Computed properties of Ba2RuPdZn (Imm2)

Ba2RuPdZn was built from Ca2IrPdZn (Imm2) by replacing Ir by Ru, then replacing Ca by Ba.

The geometry is from r2SCAN (VASP, 520 eV cutoff) under symmetry constraints. Values from PBEsol (VASP), the machine-learned potential MACE-MPA-0 and SOGGA11 (VASP) follow a separate relaxation.

Computing times, on virtual CPUs of a shared Intel Xeon server
Method | k-points | One run
r2SCAN (VASP) | 11×11×11 | not given
r2SCAN (GPAW) | 11×11×11 | 11 min on 8 CPUs
PBEsol (VASP) | 11×11×11 | not given
SOGGA11 (VASP) | 11×11×11 | not given
MACE-MPA-0 | n/a | under 1 s on 1 CPU
One run is the wall time to compute the 5-atom cell from scratch, at fixed geometry with those k-points, plus any analysis of its bands, orbitals and charges, which differs between methods.

SOGGA11 is a GGA of the Minnesota family, which keeps the gradient expansion to second order and was otherwise fitted to molecules. The density of states is a broadened average over interpolated bands, and can be 20% or more from the value at the Fermi level itself.

{"space_group": "Imm2 (No. 44)", "abc_angstrom": [4.374, 9.722, 5.959], "angles": [90, 90, 90], "sites": [["Ba", "4d", 0, 0.3054, 0.9945], ["Zn", "2b", 0, 0.5, 0.4804], ["Pd", "2a", 0, 0, 0.2457], ["Ru", "2a", 0, 0, 0.7688]]}

At 0 K, MACE-MPA-0 finds no imaginary vibration in a supercell of 40 atoms.

Property | Method and value
Formation energy (eV/atom) | r2SCAN gives −0.144, PBEsol gives −0.101, MACE-MPA-0 gives −0.131, SOGGA11 gives −0.054
Volume per atom (Å³) | r2SCAN gives 25.34, PBEsol gives 24.00, MACE-MPA-0 gives 26.07, SOGGA11 gives 26.11
Bulk modulus (GPa) | MACE-MPA-0 gives 44
Density of states at E_F (states/eV per atom) | r2SCAN gives 0.50, PBEsol gives 0.50, SOGGA11 gives 0.64

It has no band gap in r2SCAN, and the states at the Fermi level are mainly Ru d.